Relaxed structures: YLiSTe

In YLiSTe, every Y atom was replaced by Sc, In, La or Lu. Each began in the structure of YLiSTe, and the atoms and the lattice relaxed within its symmetry.

YLiSTe (R-3m), relaxed in r2SCAN (our DFT code):
{"group": "R-3m", "cell": {"a": 4.515, "c": 34.139}, "sites": [["Li", "6c", 0, 0, 0.3055], ["S", "6c", 0, 0, 0.1969], ["Te", "6c", 0, 0, 0.3884], ["Y", "6c", 0, 0, 0.1152]]}

ScLiSTe (R-3m), relaxed in PBEsol (our DFT code):
{"group": "R-3m", "cell": {"a": 4.286, "c": 32.824}, "sites": [["Li", "6c", 0, 0, 0.3064], ["S", "6c", 0, 0, 0.1962], ["Sc", "6c", 0, 0, 0.1171], ["Te", "6c", 0, 0, 0.3919]]}

ScLiSTe (R-3m), relaxed in LDA (VASP):
{"group": "R-3m", "cell": {"a": 4.243, "c": 32.522}, "sites": [["Li", "6c", 0, 0, 0.3066], ["S", "6c", 0, 0, 0.1961], ["Sc", "6c", 0, 0, 0.1167], ["Te", "6c", 0, 0, 0.3916]]}

LaLiSTe (R-3m), relaxed in r2SCAN (our DFT code):
{"group": "R-3m", "cell": {"a": 4.715, "c": 34.806}, "sites": [["La", "6c", 0, 0, 0.1137], ["Li", "6c", 0, 0, 0.3051], ["S", "6c", 0, 0, 0.1974], ["Te", "6c", 0, 0, 0.3862]]}

LaLiSTe (R-3m), relaxed in PBEsol (our DFT code):
{"group": "R-3m", "cell": {"a": 4.663, "c": 34.05}, "sites": [["La", "6c", 0, 0, 0.1136], ["Li", "6c", 0, 0, 0.3044], ["S", "6c", 0, 0, 0.1977], ["Te", "6c", 0, 0, 0.3866]]}

LaLiSTe (R-3m), relaxed in LDA (VASP):
{"group": "R-3m", "cell": {"a": 4.625, "c": 33.703}, "sites": [["La", "6c", 0, 0, 0.1133], ["Li", "6c", 0, 0, 0.3044], ["S", "6c", 0, 0, 0.1976], ["Te", "6c", 0, 0, 0.3863]]}

LuLiSTe (R-3m), relaxed in PBEsol (our DFT code):
{"group": "R-3m", "cell": {"a": 4.393, "c": 33.424}, "sites": [["Li", "6c", 0, 0, 0.3059], ["Lu", "6c", 0, 0, 0.1155], ["S", "6c", 0, 0, 0.1966], ["Te", "6c", 0, 0, 0.3897]]}

LuLiSTe (R-3m), relaxed in LDA (VASP):
{"group": "R-3m", "cell": {"a": 4.35, "c": 33.094}, "sites": [["Li", "6c", 0, 0, 0.306], ["Lu", "6c", 0, 0, 0.1152], ["S", "6c", 0, 0, 0.1965], ["Te", "6c", 0, 0, 0.3895]]}
